Relaxed structures: V2Ga3

In V2Ga3, every V atom was replaced by Nb, Hf, Ta or W. Each began in the structure of V2Ga3, and the atoms and the lattice relaxed within its symmetry.

V2Ga3 (P-1), relaxed in r2SCAN-L (VASP):
{"group": "P-1", "cell": {"a": 3.415, "b": 4.85, "c": 4.952, "alpha": 80.18, "beta": 69.87, "gamma": 69.39}, "sites": [["Ga", "1a", 0, 0, 0], ["Ga", "2i", 0.1864, 0.4055, 0.2215], ["V", "2i", 0.3945, 0.8266, 0.3856]]}

Nb2Ga3 (started in P-1), relaxed in PBEsol (GPAW) (doubtful: it relaxed to a cell whose proportions differ from the given one's by over 8%):
{"group": "C2/m", "cell": {"a": 9.361, "b": 3.604, "c": 6.382, "beta": 131.36}, "sites": [["Ga", "2a", 0, 0, 0], ["Ga", "4i", 0.199, 0, 0.7943], ["Nb", "4i", 0.0913, 0.5, 0.3759]]}

Nb2Ga3 (P-1), relaxed in r2SCAN-L (VASP):
{"group": "P-1", "cell": {"a": 3.645, "b": 5.036, "c": 5.162, "alpha": 87.88, "beta": 69.34, "gamma": 68.86}, "sites": [["Ga", "1a", 0, 0, 0], ["Ga", "2i", 0.4034, 0.394, 0.8001], ["Nb", "2i", 0.2139, 0.197, 0.3755]]}

Hf2Ga3 (started in P-1), relaxed in PBEsol (GPAW) (doubtful: it relaxed to a cell whose proportions differ from the given one's by over 8%):
{"group": "C2/m", "cell": {"a": 9.8, "b": 3.708, "c": 6.52, "beta": 131.49}, "sites": [["Ga", "2a", 0, 0, 0], ["Ga", "4i", 0.2135, 0, 0.6076], ["Hf", "4i", 0.0929, 0.5, 0.7948]]}

Hf2Ga3 (P-1), relaxed in r2SCAN-L (VASP):
{"group": "P-1", "cell": {"a": 3.746, "b": 5.231, "c": 5.304, "alpha": 89.08, "beta": 69.32, "gamma": 69.03}, "sites": [["Ga", "1a", 0, 0, 0], ["Ga", "2i", 0.3916, 0.8201, 0.3943], ["Hf", "2i", 0.2029, 0.3899, 0.2044]]}

Ta2Ga3 (started in P-1), relaxed in PBEsol (GPAW) (doubtful: it relaxed to a cell whose proportions differ from the given one's by over 8%):
{"group": "C2/m", "cell": {"a": 9.347, "b": 3.62, "c": 6.409, "beta": 131.65}, "sites": [["Ga", "2a", 0, 0, 0], ["Ga", "4i", 0.1973, 0, 0.7915], ["Ta", "4i", 0.0917, 0.5, 0.3756]]}

Ta2Ga3 (P-1), relaxed in r2SCAN-L (VASP):
{"group": "P-1", "cell": {"a": 3.651, "b": 5.024, "c": 5.142, "alpha": 78.09, "beta": 69.3, "gamma": 68.73}, "sites": [["Ga", "1a", 0, 0, 0], ["Ga", "2i", 0.1956, 0.3959, 0.2085], ["Ta", "2i", 0.4099, 0.807, 0.3739]]}

W2Ga3 (started in P-1), relaxed in PBEsol (GPAW) (doubtful: it relaxed to a cell whose proportions differ from the given one's by over 8%):
{"group": "C2/m", "cell": {"a": 9.161, "b": 3.538, "c": 6.254, "beta": 131.87}, "sites": [["Ga", "2a", 0, 0, 0], ["Ga", "4i", 0.2008, 0, 0.7867], ["W", "4i", 0.0782, 0.5, 0.3635]]}

W2Ga3 (P-1), relaxed in r2SCAN-L (VASP):
{"group": "P-1", "cell": {"a": 3.57, "b": 4.928, "c": 5.009, "alpha": 87.28, "beta": 69.13, "gamma": 68.8}, "sites": [["Ga", "1a", 0, 0, 0], ["Ga", "2i", 0.4155, 0.3849, 0.787], ["W", "2i", 0.2154, 0.2078, 0.3608]]}

W2Ga3 (P-1), held on the lattice of V2Ga3, relaxed in r2SCAN (VASP):
{"group": "P-1", "cell": {"a": 3.4, "b": 4.844, "c": 4.939, "alpha": 80.42, "beta": 69.9, "gamma": 69.47}, "sites": [["Ga", "1a", 0, 0, 0], ["Ga", "2i", 0.2025, 0.3862, 0.2091], ["W", "2i", 0.4193, 0.7956, 0.3667]]}

W2Ga3 (P-1), held on the lattice of V2Ga3, relaxed in PBEsol (GPAW) (doubtful: it relaxed to a cell whose proportions differ from the given one's by over 8%):
{"group": "P-1", "cell": {"a": 3.363, "b": 4.849, "c": 4.961, "alpha": 80.43, "beta": 70.21, "gamma": 69.71}, "sites": [["Ga", "1a", 0, 0, 0], ["Ga", "2i", 0.2023, 0.3861, 0.2093], ["W", "2i", 0.4176, 0.7957, 0.3696]]}

W2Ga3 (P-1), held on the lattice of V2Ga3, relaxed in r2SCAN-L (VASP):
{"group": "P-1", "cell": {"a": 3.413, "b": 4.85, "c": 4.953, "alpha": 80.2, "beta": 69.89, "gamma": 69.4}, "sites": [["Ga", "1a", 0, 0, 0], ["Ga", "2i", 0.2023, 0.3842, 0.2089], ["W", "2i", 0.4203, 0.794, 0.3662]]}
